Computed properties of CsMgTlF4 (I4mm)

The starting structure is a calculated one from the Alexandria database (agm005052211).

Our DFT code relaxed the cell in r2SCAN, with our DFT code's soft PAW datasets, plane waves to 500 eV, Gaussian smearing of 0.02 eV. That geometry also served for G0W0@PBEsol (VASP). A copy was also relaxed with PBEsol (our DFT code).

Computing times, on virtual CPUs of a shared AMD EPYC server
Method | k-points | One run
r2SCAN (our DFT code) | 6×6×6 | 44 s on 1 CPU
PBEsol (our DFT code) | 6×6×6 | 23 s on 1 CPU
r2SCAN+D3(BJ) (our DFT code) | 6×6×6 | 26 s on 1 CPU
DD-r2SCANH+SOC (our DFT code) | 3×3×3 | 3.7 min on 2 CPUs
HSE06 (our DFT code) | 4×4×4 | 62 s on 1 CPU
G0W0@PBEsol (VASP) | 4×4×4 | not given
evGW0@r2SCAN (VASP) | 2×2×2 | not given
G0W0+BSE (VASP) | 5×5×5 | not given
One run is the wall time to compute the 7-atom cell from scratch, at fixed geometry with those k-points, plus any analysis of its bands, orbitals and charges, which differs between methods. One run of DD-r2SCANH+SOC (our DFT code) leaves out the run for its permittivity. Semilocal runs correct the energies, forces and stresses of HSE06 (our DFT code) for a coarse k-mesh, and a single run's time leaves them out. The time of a method with +BSE in its name includes its semilocal bands and screening, but not the run whose gap it borrows.

The G0W0@PBEsol gap is rough, as its basis and k-mesh aren't fully converged. Spin-orbit coupling is left out of the properties listed below, though the crystal holds Tl.

data_CsMgTlF4
_symmetry_space_group_name_H-M 'I4mm'
_symmetry_Int_Tables_number 107
_cell_length_a 4.076
_cell_length_b 4.076
_cell_length_c 14.946
_cell_angle_alpha 90
_cell_angle_beta 90
_cell_angle_gamma 90
loop_
_atom_site_label
_atom_site_fract_x
_atom_site_fract_y
_atom_site_fract_z
F1 0 0 0.4676
F2 0 0 0.2056
F3 0 0.5 0.3339
Mg1 0 0 0.3378
Cs1 0 0 0.0015
Tl1 0 0 0.7064

Property | Method and value
Band gap (eV) | r2SCAN gives 4.86, G0W0@PBEsol gives 6.65, PBEsol gives 4.27
Formation energy (eV/atom) | r2SCAN gives −3.046, PBEsol gives −2.793
Volume per atom (Å³) | r2SCAN gives 17.74, PBEsol gives 17.54
Bulk modulus (GPa) | PBEsol gives 34
Harmonic-mean hole mass (m_e) | r2SCAN gives 1.27, PBEsol gives 1.21
Mean electronic permittivity | r2SCAN gives 2.69, PBEsol gives 2.86

In r2SCAN the gap is nearly direct; the valence edge is mainly F p and Tl s. The self-consistent evGW0@r2SCAN in the program VASP gives a band gap of 7.22 eV. Excitons were added by the Bethe-Salpeter equation (G0W0+BSE, in VASP), on PBEsol bands moved rigidly to the gap of G0W0@PBEsol. In tests, such excitons' binding energies lay up to 35% above those of published calculations. The ions are held still. In a polar crystal their screening weakens the real binding, at times severalfold if it is well under 1 eV. The equation's k-mesh and limited bands can put its refractive index 5% off, or 10% near the absorption edge. Too narrow a borrowed gap puts the excitons too low by as much, and an index too high. In G0W0+BSE, the lowest direct exciton's binding energy is 0.95 eV, the lowest bright exciton's energy is 5.77 eV and the mean refractive index at 589 nm is 1.75. The binding energy counts from the smallest direct gap, and that exciton is bright.

At 0 K, r2SCAN finds no imaginary vibration at the zone centre.